Tetragonal Al4Sn from first principles

This crystal was modelled from Al4Si (I4/m) by replacing Si by Sn.

How was it computed?
Structure relaxed by r2SCAN in our DFT code. Also run on that structure: RPA@r2SCAN (VASP). Relaxed separately: the hybrid HSE06 (our DFT code) and PBEsol (our DFT code).

Computing times, on virtual CPUs of a shared AMD EPYC server
Method | k-points | One run
r2SCAN (our DFT code) | 10×10×10 | 39 s on 1 CPU
PBEsol (our DFT code) | 10×10×10 | 44 s on 1 CPU
mBEEF (VASP) | 10×10×10 | not given
TPSS (VASP) | 10×10×10 | not given
HSE06 (our DFT code) | 8×8×8 | 40 s on 4 CPUs
RPA@r2SCAN (VASP) | n/a | not given
One run is the wall time to compute the 5-atom cell from scratch, at fixed geometry with those k-points, plus any analysis of its bands, orbitals and charges, which differs between methods. The RPA's time for a cell covers about twenty starts of its program, on the primitive cell and several k-meshes, which count as one run.

The RPA's numerical error is about 5 meV per atom in a crystal with a clear gap and 15 in one without, or at times three times that, so it doesn't resolve smaller differences. HSE06 tends to make a metal's bands too wide and its moments too large, so a GGA is often nearer to measurement. The density of states is a broadened average over interpolated bands, and can be 20% or more from the value at the Fermi level itself.

Where are the atoms?
Tetragonal, I4/m (No. 87), with a = 6.602 Å, c = 4.171 Å
Al 8h (0.192, 0.408, 0)
Sn 2a (0, 0, 0)

What does the calculation predict?
Property | r2SCAN | HSE06 | PBEsol | RPA@r2SCAN
Formation energy (eV/atom) | 0.188 | 0.154 | 0.103 | 0.111
Volume per atom (Å³) | 18.18 | 18.58 | 18.43 | n/a
Bulk modulus (GPa) | n/a | n/a | 66 | n/a
Density of states at E_F (states/eV per atom) | 0.40 | 0.39 | 0.43 | n/a
Highest phonon at Γ (cm⁻¹) | 278 | 261 | 264 | n/a

It has no band gap in r2SCAN, and the states at the Fermi level are mainly Al p and Al s. It has none in HSE06 either.

What is known of its stability?
At 0 K, r2SCAN finds no imaginary vibration at the zone centre. In r2SCAN it is unstable against its elements.